Crystal record: TaVWN3 (P-6)

The starting structure is that of TaN (P-62m), with 1/3 of the Ta replaced by V and 1/3 of the Ta replaced by W in one ordered arrangement.

The geometry is from r2SCAN (VASP, 520 eV cutoff) under symmetry constraints. Single-point runs followed with LDA+SOC (GPAW) and all-electron PBEsol (FLEUR). Values from the machine-learned potential PET-OMat-S follow a separate relaxation.

Computing times, on virtual CPUs of a shared AMD EPYC server
Method | k-points | One run
r2SCAN (VASP) | 8×8×12 | not given
LDA+SOC (GPAW) | 8×8×12 | 5.6 min on 2 CPUs
PBEsol (FLEUR) | 8×8×12 | not given
revTPSS (VASP) | 8×8×12 | not given
PET-OMat-S | n/a | under 1 s on 1 CPU
One run is the wall time to compute the 6-atom cell from scratch, at fixed geometry with those k-points, plus any analysis of its bands, orbitals and charges, which differs between methods.

The density of states is a broadened average over interpolated bands, and can be 20% or more from the value at the Fermi level itself. The k-mesh alone can make changes of about 3% in the density of states, so its trend here is hardly resolved.

data_TaVWN3
_symmetry_space_group_name_H-M 'P-6'
_symmetry_Int_Tables_number 174
_cell_length_a 5.097
_cell_length_b 5.097
_cell_length_c 2.816
_cell_angle_alpha 90
_cell_angle_beta 90
_cell_angle_gamma 120
loop_
_atom_site_label
_atom_site_fract_x
_atom_site_fract_y
_atom_site_fract_z
N1 0.0066 0.3913 0
V1 0.3333 0.6667 0.5
Ta1 0.6667 0.3333 0.5
W1 0 0 0

Property | Method and value
Formation energy (eV/atom) | r2SCAN gives −0.982, PET-OMat-S gives −0.862
Bulk modulus (GPa) | PET-OMat-S gives 293
Density of states within 0.4 eV of E_F (states/eV per atom) | r2SCAN gives 0.52, LDA+SOC gives 0.57, PBEsol gives 0.57
Shear modulus (GPa) | PET-OMat-S gives 129

At 0 K, local-orbital optB88-vdW in the program CP2K finds no imaginary vibration at the zone centre.